Relaxed structures: YBiO3

Films of YBiO3 were cut with (0001) or (10-11) faces. Each has the bulk's composition, and bare surfaces. Indices refer to the conventional cell of the ordered crystal (R-3). On the hexagonal axes of the simpler crystal in which Y and Bi aren't told apart, (0001) is of the type {0001}. The in-plane lattice was held at the bulk's, and all atoms relaxed.

YBiO3 (R-3), relaxed in MS1 (VASP):
{"group": "R-3", "cell": {"a": 6.016, "c": 15.017}, "sites": [["Bi", "6c", 0, 0, 0.3555], ["O", "18f", 0.038, 0.2923, 0.7481], ["Y", "6c", 0, 0, 0.1398]]}

YBiO3 (R-3), relaxed in MS0 (VASP):
{"group": "R-3", "cell": {"a": 6.006, "c": 14.95}, "sites": [["Bi", "6c", 0, 0, 0.3561], ["O", "18f", 0.038, 0.2921, 0.748], ["Y", "6c", 0, 0, 0.1396]]}

YBiO3 (R-3), relaxed in WC (SIESTA):
{"group": "R-3", "cell": {"a": 5.983, "c": 14.95}, "sites": [["Bi", "6c", 0, 0, 0.3612], ["O", "18f", 0.0307, 0.2934, 0.7499], ["Y", "6c", 0, 0, 0.1412]]}

The (0001) surface of YBiO3 (R-3), 9.8 Å film, relaxed in MS0 (VASP):
20
Lattice="6.0057 0 0 -3.0028 5.2011 0 0 0 22.0155" pbc="T T F"
O 4.27 0.111 7.213
O 0.964 1.448 7.213
O 3.775 3.642 7.213
Bi 0 3.467 7.759
Y 3.003 1.734 7.91
Bi 0 0 8.477
O 2.604 0.015 9.565
O 4.691 2.247 9.565
O 1.714 2.939 9.565
Y 0 3.467 10.947
Y 3.003 1.734 11.069
O 1.288 2.263 12.45
O -1.688 2.954 12.45
O 0.399 5.186 12.45
Bi 0 0 13.539
Y 0 3.467 14.105
Bi 3.003 1.734 14.256
O -0.772 1.559 14.803
O 2.039 3.753 14.803
O -1.267 5.09 14.803

The (0001) surface of YBiO3 (R-3), 9.8 Å film, relaxed in WC (SIESTA):
20
Lattice="5.9828 0 0 -2.9914 5.1812 0 0 0 22.0155" pbc="T T F"
O 4.254 0.127 7.21
O 0.974 1.434 7.21
O 3.746 3.621 7.21
Bi 0 3.454 7.713
Y 2.991 1.727 7.931
Bi 0 0 8.576
O 2.544 0.03 9.583
O 4.685 2.188 9.583
O 1.745 2.963 9.583
Y 0 3.454 10.933
Y 2.991 1.727 11.082
O 1.246 2.218 12.432
O -1.693 2.993 12.432
O 0.447 5.151 12.432
Bi 0 0 13.439
Y 0 3.454 14.085
Bi 2.991 1.727 14.303
O -0.754 1.561 14.806
O 2.017 3.748 14.806
O -1.263 5.054 14.806

The (10-11) surface of YBiO3 (R-3), 9.8 Å film, relaxed in HSE06 (VASP):
20
Lattice="6.0464 0.0114 0 -2.9946 5.2084 0 0 0 22.332" pbc="T T F"
O 2.29 0.311 6.753
Bi 1.131 4.611 6.933
Y 0.983 0.762 8.276
O 4.67 0.939 8.315
O 3.141 4.001 8.29
O 0.479 3.11 8.371
Y -1.597 2.821 9.378
O -0.863 5.093 9.971
Bi 1.228 4.224 10.31
O 0.042 2.587 11.13
O 3.047 2.655 11.202
Bi 1.861 1.017 12.022
O 3.953 0.149 12.361
Y -1.36 2.409 12.954
O -0.051 1.241 14.042
O 2.611 2.132 13.961
O -1.58 4.303 14.017
Y 2.106 4.48 14.056
Bi 1.959 0.63 15.399
O 0.799 4.931 15.579

The (10-11) surface of YBiO3 (R-3), 9.8 Å film, relaxed in PBEsol (VASP):
20
Lattice="6.0092 0.0097 0 -2.9776 5.1788 0 0 0 22.332" pbc="T T F"
O 2.182 0.316 6.759
Bi 1.063 4.597 6.935
Y 0.929 0.783 8.326
O 0.408 3.076 8.346
O 3.037 3.981 8.336
O 4.56 0.937 8.373
Y -1.615 2.826 9.417
O -0.923 5.051 9.99
Bi 1.262 4.208 10.286
O 0.05 2.493 11.093
O 3.019 2.717 11.239
Bi 1.807 1.002 12.046
O 3.992 0.159 12.342
Y -1.326 2.374 12.915
O 0.032 1.229 13.996
O 2.661 2.134 13.986
O -1.491 4.273 13.959
Y 2.14 4.427 14.006
Bi 2.006 0.613 15.397
O 0.887 4.894 15.573

The (10-11) surface of YBiO3 (R-3), 9.8 Å film, relaxed in r2SCAN (VASP):
20
Lattice="6.0271 -0.0077 0 -3.0015 5.2204 0 0 0 22.332" pbc="T T F"
O 2.252 0.308 6.736
Bi 1.099 4.611 6.908
Y 0.971 0.78 8.283
O 4.621 0.922 8.325
O 0.443 3.11 8.348
O 3.089 3.991 8.29
Y -1.613 2.833 9.383
O -0.894 5.097 9.975
Bi 1.242 4.236 10.3
O 0.042 2.558 11.111
O 3.021 2.677 11.221
Bi 1.821 0.999 12.032
O 3.957 0.137 12.357
Y -1.351 2.409 12.949
O -0.026 1.243 14.042
O 2.62 2.124 13.984
O -1.558 4.312 14.007
Y 2.092 4.454 14.049
Bi 1.964 0.623 15.424
O 0.811 4.926 15.596

The (10-11) surface of YBiO3 (R-3), 9.8 Å film, relaxed in WC (SIESTA):
20
Lattice="6.0635 0.0356 0 -2.9821 5.1866 0 0 0 22.332" pbc="T T F"
O 2.143 0.361 6.731
Bi 1.047 4.639 6.92
Y 0.905 0.801 8.339
O 0.388 3.069 8.329
O 3.046 4.017 8.338
O 4.575 0.963 8.431
Y -1.628 2.854 9.434
O -0.954 5.058 9.989
Bi 1.315 4.237 10.27
O 0.051 2.442 11.072
O 3.068 2.802 11.26
Bi 1.804 1.007 12.062
O 4.073 0.186 12.343
Y -1.316 2.355 12.898
O -1.455 4.281 13.901
O 0.073 1.227 13.994
O 2.731 2.175 14.003
Y 2.215 4.443 13.993
Bi 2.072 0.605 15.413
O 0.976 4.883 15.601
